Relaxed structures: CsRbCaCl4

In CsRbCaCl4, every Cl atom was replaced by F, Br or I. Each began in the structure of CsRbCaCl4, and the atoms and the lattice relaxed within its symmetry.

CsRbCaCl4 (I4mm), relaxed in LDA (Quantum ESPRESSO):
{"group": "I4mm", "cell": {"a": 5.188, "c": 16.287}, "sites": [["Ca", "2a", 0, 0, 0.3569], ["Cl", "2a", 0, 0, 0.195], ["Cl", "2a", 0, 0, 0.5203], ["Cl", "4b", 0, 0.5, 0.3523], ["Cs", "2a", 0, 0, 0.9977], ["Rb", "2a", 0, 0, 0.7154]]}

CsRbCaCl4 (I4mm), relaxed in rSCAN (VASP):
{"group": "I4mm", "cell": {"a": 5.347, "c": 16.912}, "sites": [["Ca", "2a", 0, 0, 0.3564], ["Cl", "2a", 0, 0, 0.1967], ["Cl", "2a", 0, 0, 0.5179], ["Cl", "4b", 0, 0.5, 0.3527], ["Cs", "2a", 0, 0, 0.9988], ["Rb", "2a", 0, 0, 0.7147]]}

CsRbCaF4 (I4mm), relaxed in PBEsol (our DFT code):
{"group": "I4mm", "cell": {"a": 4.44, "c": 14.345}, "sites": [["Ca", "2a", 0, 0, 0.3557], ["Cs", "2a", 0, 0, 0.0059], ["F", "2a", 0, 0, 0.201], ["F", "2a", 0, 0, 0.5133], ["F", "4b", 0, 0.5, 0.3517], ["Rb", "2a", 0, 0, 0.7105]]}

CsRbCaF4 (I4mm), relaxed in LDA (Quantum ESPRESSO):
{"group": "I4mm", "cell": {"a": 4.345, "c": 13.988}, "sites": [["Ca", "2a", 0, 0, 0.3561], ["Cs", "2a", 0, 0, 0.0056], ["F", "2a", 0, 0, 0.1999], ["F", "2a", 0, 0, 0.5153], ["F", "4b", 0, 0.5, 0.3511], ["Rb", "2a", 0, 0, 0.7108]]}

CsRbCaF4 (I4mm), relaxed in rSCAN (VASP):
{"group": "I4mm", "cell": {"a": 4.451, "c": 14.44}, "sites": [["Ca", "2a", 0, 0, 0.3558], ["Cs", "2a", 0, 0, 0.0062], ["F", "2a", 0, 0, 0.2015], ["F", "2a", 0, 0, 0.5131], ["F", "4b", 0, 0.5, 0.3514], ["Rb", "2a", 0, 0, 0.7106]]}

CsRbCaBr4 (I4mm), relaxed in PBEsol (our DFT code):
{"group": "I4mm", "cell": {"a": 5.593, "c": 17.443}, "sites": [["Br", "2a", 0, 0, 0.1944], ["Br", "2a", 0, 0, 0.52], ["Br", "4b", 0, 0.5, 0.3532], ["Ca", "2a", 0, 0, 0.3567], ["Cs", "2a", 0, 0, 0.9967], ["Rb", "2a", 0, 0, 0.7157]]}

CsRbCaBr4 (I4mm), relaxed in LDA (Quantum ESPRESSO):
{"group": "I4mm", "cell": {"a": 5.467, "c": 17.013}, "sites": [["Br", "2a", 0, 0, 0.1932], ["Br", "2a", 0, 0, 0.522], ["Br", "4b", 0, 0.5, 0.3525], ["Ca", "2a", 0, 0, 0.3571], ["Cs", "2a", 0, 0, 0.9959], ["Rb", "2a", 0, 0, 0.7167]]}

CsRbCaBr4 (I4mm), relaxed in rSCAN (VASP):
{"group": "I4mm", "cell": {"a": 5.652, "c": 17.722}, "sites": [["Br", "2a", 0, 0, 0.1951], ["Br", "2a", 0, 0, 0.5194], ["Br", "4b", 0, 0.5, 0.353], ["Ca", "2a", 0, 0, 0.3566], ["Cs", "2a", 0, 0, 0.9971], ["Rb", "2a", 0, 0, 0.7157]]}

CsRbCaI4 (I4mm), unstable to distortion according to a learned potential, relaxed in PBEsol (our DFT code):
{"group": "I4mm", "cell": {"a": 6.031, "c": 18.56}, "sites": [["Ca", "2a", 0, 0, 0.357], ["Cs", "2a", 0, 0, 0.9941], ["I", "2a", 0, 0, 0.1921], ["I", "2a", 0, 0, 0.5224], ["I", "4b", 0, 0.5, 0.3534], ["Rb", "2a", 0, 0, 0.7176]]}

CsRbCaI4 (I4mm), unstable to distortion according to a learned potential, relaxed in LDA (Quantum ESPRESSO):
{"group": "I4mm", "cell": {"a": 5.897, "c": 18.101}, "sites": [["Ca", "2a", 0, 0, 0.3575], ["Cs", "2a", 0, 0, 0.993], ["I", "2a", 0, 0, 0.1906], ["I", "2a", 0, 0, 0.5246], ["I", "4b", 0, 0.5, 0.3527], ["Rb", "2a", 0, 0, 0.7188]]}

CsRbCaI4 (I4mm), unstable to distortion according to a learned potential, relaxed in rSCAN (VASP):
{"group": "I4mm", "cell": {"a": 6.127, "c": 18.946}, "sites": [["Ca", "2a", 0, 0, 0.3567], ["Cs", "2a", 0, 0, 0.9947], ["I", "2a", 0, 0, 0.1927], ["I", "2a", 0, 0, 0.5217], ["I", "4b", 0, 0.5, 0.3533], ["Rb", "2a", 0, 0, 0.7174]]}

CsRbCaBr4 (I4mm), held on the lattice of CsRbCaCl4, relaxed in r2SCAN (our DFT code):
{"group": "I4mm", "cell": {"a": 5.353, "c": 16.943}, "sites": [["Br", "2a", 0, 0, 0.1917], ["Br", "2a", 0, 0, 0.525], ["Br", "4b", 0, 0.5, 0.351], ["Ca", "2a", 0, 0, 0.3586], ["Cs", "2a", 0, 0, 0.9968], ["Rb", "2a", 0, 0, 0.7158]]}

CsRbCaBr4 (I4mm), held on the lattice of CsRbCaCl4, relaxed in PBEsol (our DFT code):
{"group": "I4mm", "cell": {"a": 5.305, "c": 16.689}, "sites": [["Br", "2a", 0, 0, 0.1913], ["Br", "2a", 0, 0, 0.5255], ["Br", "4b", 0, 0.5, 0.3509], ["Ca", "2a", 0, 0, 0.3588], ["Cs", "2a", 0, 0, 0.9961], ["Rb", "2a", 0, 0, 0.7163]]}

CsRbCaBr4 (I4mm), held on the lattice of CsRbCaCl4, relaxed in LDA (Quantum ESPRESSO):
{"group": "I4mm", "cell": {"a": 5.188, "c": 16.286}, "sites": [["Br", "2a", 0, 0, 0.1906], ["Br", "2a", 0, 0, 0.5275], ["Br", "4b", 0, 0.5, 0.3494], ["Ca", "2a", 0, 0, 0.3602], ["Cs", "2a", 0, 0, 0.9951], ["Rb", "2a", 0, 0, 0.7176]]}

CsRbCaBr4 (I4mm), held on the lattice of CsRbCaCl4, relaxed in rSCAN (VASP):
{"group": "I4mm", "cell": {"a": 5.347, "c": 16.912}, "sites": [["Br", "2a", 0, 0, 0.1917], ["Br", "2a", 0, 0, 0.5251], ["Br", "4b", 0, 0.5, 0.351], ["Ca", "2a", 0, 0, 0.3585], ["Cs", "2a", 0, 0, 0.9967], ["Rb", "2a", 0, 0, 0.716]]}
